Computed properties of GeSi13 (R3m)

The starting structure is that of Si (Fd-3m), with 1/14 of the Si replaced by Ge in one ordered arrangement.

Method
We optimised the atoms and lattice with plane-wave PBEsol in Quantum ESPRESSO, keeping the symmetry. We then ran rev-vdW-DF2 (VASP) on the result. For comparison we relaxed it with the machine-learned potential PET-OMat-S.

Computing times, on virtual CPUs of a shared server
Method | k-points | One run
PBEsol (Quantum ESPRESSO) | 8×8×8 | 2.6 min on 8 CPUs
rev-vdW-DF2 (VASP) | 8×8×8 | not given
PET-OMat-S | n/a | under 1 s on 1 CPU
One run is the wall time to compute the 14-atom cell from scratch, at fixed geometry with those k-points, plus any analysis of its bands, orbitals and charges, which differs between methods.

In PBEsol, the conduction edge lies off the points of symmetry and was only roughly located, which at times puts the electron mass 10% or more off.

Properties
Property | Method and value
Band gap (eV) | PBEsol gives 0.43, rev-vdW-DF2 gives 0.52
Formation energy (eV/atom) | PBEsol gives 0.004, PET-OMat-S gives 0.004
Volume per atom (Å³) | PBEsol gives 20.20, PET-OMat-S gives 20.62
Bulk modulus (GPa) | PET-OMat-S gives 85
Harmonic-mean electron mass (m_e) | PBEsol gives 0.258
Harmonic-mean hole mass (m_e) | PBEsol gives 0.21

In PBEsol the gap is indirect; the valence edge is mainly Si p and Ge p; the conduction edge is mainly Si p and Si s.

Stability
At 0 K, PET-OMat-S finds no imaginary vibration in a supercell of 56 atoms.

Structure
The crystal is trigonal (R3m). Its primitive cell in fractional coordinates:
a, b, c = 3.852, 3.852, 22.117 Å; α, β, γ = 90°, 95°, 120°
Si 0.0716 0.0358 0.1074
Si 0.7147 0.3573 0.072
Si 0.4998 0.7499 0.2497
Si 0.1429 0.0714 0.2143
Si 0.928 0.464 0.392
Si 0.5711 0.7855 0.3566
Si 0.3562 0.1781 0.5343
Si 0.9993 0.4996 0.4989
Si 0.4273 0.2136 0.6409
Si 0.2152 0.6076 0.8228
Si 0.8583 0.9292 0.7875
Si 0.6434 0.3217 0.9651
Si 0.2865 0.6432 0.9297
Ge 0.7857 0.8928 0.6785